Relaxed structures: ZnPb3O4

The amount of In in ZnPb3O4 was varied, by putting it in place of one Pb atom (site 3 of 3) in cells of 32 and 16 atoms. In each cell the atoms and the lattice relaxed.

In substituting for Pb (site 3 of 3) in ZnPb3O4 (P4mm), 8.33% In, spin-polarized, relaxed in PBE+D3(BJ) (VASP):
{"group": "I4mm", "cell": {"a": 8.028, "c": 18.099}, "sites": [["In", "2a", 0, 0, 0.6891], ["O", "8d", 0, 0.2472, 0.7426], ["O", "8d", 0, 0.2501, 0.5172], ["O", "8d", 0, 0.2507, 0.0196], ["O", "8d", 0, 0.2511, 0.2435], ["Pb", "2a", 0, 0, 0.1754], ["Pb", "2a", 0, 0, 0.4502], ["Pb", "2a", 0, 0, 0.9525], ["Pb", "4b", 0, 0.5, 0.1744], ["Pb", "4b", 0, 0.5, 0.4506], ["Pb", "8c", 0.2494, 0.2494, 0.308], ["Zn", "8c", 0.2485, 0.2485, 0.5398]]}

In substituting for Pb (site 3 of 3) in ZnPb3O4 (P4mm), 16.7% In, spin-polarized, relaxed in PBE+D3(BJ) (VASP):
{"group": "I4mm", "cell": {"a": 5.674, "c": 17.909}, "sites": [["In", "2a", 0, 0, 0.4364], ["O", "8c", 0.2478, 0.2478, 0.4909], ["O", "8c", 0.2491, 0.2491, 0.7694], ["Pb", "2a", 0, 0, 0.2025], ["Pb", "2a", 0, 0, 0.7007], ["Pb", "2a", 0, 0, 0.9208], ["Pb", "4b", 0, 0.5, 0.0568], ["Zn", "4b", 0, 0.5, 0.2923]]}
